Computed properties of Ca3CuAl3Sn2 (P-62m)

This crystal was modelled from Ca3PtAl3Sn2 (P-62m) by replacing Pt by Cu.

Method
r2SCAN: meta-GGA DFT (our DFT code), gave the structure
PBEsol: plane-wave DFT (our DFT code), relaxed for itself
PET-OMAD-S: machine-learned potential, relaxed for itself

Computing times, on virtual CPUs of a shared AMD EPYC server
Method | k-points | One run
r2SCAN (our DFT code) | 5×5×8 | 46 s on 1 CPU
PBEsol (our DFT code) | 5×5×8 | 24 s on 1 CPU
TM (VASP) | 5×5×8 | not given
PET-OMAD-S | n/a | under 1 s on 1 CPU
One run is the wall time to compute the 9-atom cell from scratch, at fixed geometry with those k-points, plus any analysis of its bands, orbitals and charges, which differs between methods.

The resistivity is only the part that phonons cause in a perfect, ordered crystal, by the Boltzmann equation with harmonic phonons and no thermal expansion. In tests, half of 74 compounds measured 1.1 to 2 times r2SCAN's value, or 1.2 to 2.1 times PBEsol's, in part from their defects. A quarter measured more, carbides often several times as much, and a few about a third less than was computed. The mean over directions is the inverse of the mean conductivity, and is near a polycrystal's value.

Properties
Property | r2SCAN | PBEsol | PET-OMAD-S
Formation energy (eV/atom) | −0.464 | −0.448 | −0.448
Volume per atom (Å³) | 22.67 | 22.11 | 22.03
Resistivity from phonons at 300 K (mean over directions), in μΩ cm | 35.3 | 33.9 | n/a
Bulk modulus (GPa) | n/a | 57 | 55

It has no band gap in r2SCAN.

Stability
At 0 K, r2SCAN finds no imaginary vibration in a supercell of 108 atoms.

Structure
data_Ca3CuAl3Sn2
_symmetry_space_group_name_H-M 'P-62m'
_symmetry_Int_Tables_number 189
_cell_length_a 7.266
_cell_length_b 7.266
_cell_length_c 4.463
_cell_angle_alpha 90
_cell_angle_beta 90
_cell_angle_gamma 120
loop_
_atom_site_label
_atom_site_fract_x
_atom_site_fract_y
_atom_site_fract_z
Al1 0 0.2216 0.5
Ca1 0 0.5934 0
Sn1 0.3333 0.6667 0.5
Cu1 0 0 0